Relaxed structures: BaPd2Ge

Films of BaPd2Ge with (11-20) faces were cut to different thicknesses. Each has the bulk's composition, and bare surfaces. Indices refer to the conventional cell of the ordered crystal (R-3m). The in-plane lattice was held at the bulk's, and all atoms relaxed.

BaPd2Ge (R-3m), relaxed in PBEsol (VASP):
{"group": "R-3m", "cell": {"a": 4.361, "c": 16.561}, "sites": [["Ba", "3a", 0, 0, 0], ["Ge", "3b", 0, 0, 0.5], ["Pd", "6c", 0, 0, 0.1971]]}

The (11-20) surface of BaPd2Ge (R-3m), 4.4 Å film, relaxed in r2SCAN (VASP):
8
Lattice="7.5596 0.0059 0 -2.4275 5.6427 0 0 0 15.1806" pbc="T T F"
Pd 5.054 0.636 6.436
Ba 2.566 2.824 6.404
Pd 0.078 5.012 6.436
Ge -1.214 2.821 6.767
Ge 3.78 0.003 8.413
Pd 5.072 2.194 8.744
Pd 0.06 3.455 8.744
Ba 0 0 8.776

The (11-20) surface of BaPd2Ge (R-3m), 4.4 Å film, relaxed in PBEsol (VASP):
8
Lattice="7.4721 0.0149 0 -2.3926 5.5757 0 0 0 15.1806" pbc="T T F"
Pd 4.997 0.625 6.45
Ba 2.54 2.795 6.445
Pd 0.083 4.966 6.45
Ge -1.196 2.788 6.739
Ge 3.736 0.007 8.442
Ba 0 0 8.736
Pd 5.015 2.186 8.731
Pd 0.064 3.405 8.731

The (11-20) surface of BaPd2Ge (R-3m), 6.5 Å film, relaxed in r2SCAN (VASP):
12
Lattice="7.5596 0.0059 0 -2.4275 5.6427 0 0 0 17.3611" pbc="T T F"
Ba 2.566 2.824 6.274
Pd 4.974 0.705 6.605
Ge -1.214 2.821 6.605
Pd 0.158 4.944 6.605
Ba 0 0 8.681
Ge 3.78 0.003 8.681
Pd 5.002 2.4 8.681
Pd 0.13 3.248 8.681
Pd 4.974 0.705 10.756
Ge -1.214 2.821 10.756
Pd 0.158 4.944 10.756
Ba 2.566 2.824 11.087

The (11-20) surface of BaPd2Ge (R-3m), 6.5 Å film, relaxed in PBEsol (VASP):
12
Lattice="7.4721 0.0149 0 -2.3926 5.5757 0 0 0 17.3611" pbc="T T F"
Ba 2.54 2.795 6.308
Pd 4.923 0.694 6.605
Ge -1.196 2.788 6.611
Pd 0.157 4.896 6.605
Ba 0 0 8.681
Ge 3.736 0.007 8.681
Pd 4.937 2.375 8.681
Pd 0.142 3.216 8.681
Ge -1.196 2.788 10.75
Pd 4.923 0.694 10.756
Pd 0.157 4.896 10.756
Ba 2.54 2.795 11.053

The (11-20) surface of BaPd2Ge (R-3m), 8.7 Å film, relaxed in r2SCAN (VASP):
16
Lattice="7.5596 0.0059 0 -2.4275 5.6427 0 0 0 19.5417" pbc="T T F"
Ba 2.566 2.824 6.202
Pd 4.935 0.751 6.574
Ge -1.214 2.821 6.629
Pd 0.197 4.898 6.574
Ba 0 0 8.543
Ge 3.78 0.003 8.673
Pd 5.056 2.313 8.757
Pd 0.076 3.336 8.757
Pd 5.069 0.518 10.785
Pd 0.063 5.131 10.785
Ge -1.214 2.821 10.869
Ba 2.566 2.824 10.998
Ge 3.78 0.003 12.913
Pd 5.19 2.08 12.967
Pd -0.058 3.569 12.967
Ba 0 0 13.34

The (11-20) surface of BaPd2Ge (R-3m), 8.7 Å film, relaxed in PBEsol (VASP):
16
Lattice="7.4721 0.0149 0 -2.3926 5.5757 0 0 0 19.5417" pbc="T T F"
Ba 2.54 2.795 6.271
Pd 4.888 0.737 6.59
Ge -1.196 2.788 6.636
Pd 0.191 4.854 6.59
Ba 0 0 8.555
Ge 3.736 0.007 8.683
Pd 4.99 2.298 8.76
Pd 0.089 3.292 8.76
Pd 5.021 0.512 10.781
Pd 0.058 5.079 10.781
Ge -1.196 2.788 10.859
Ba 2.54 2.795 10.987
Ge 3.736 0.007 12.905
Pd 5.124 2.074 12.952
Pd -0.044 3.517 12.952
Ba 0 0 13.271
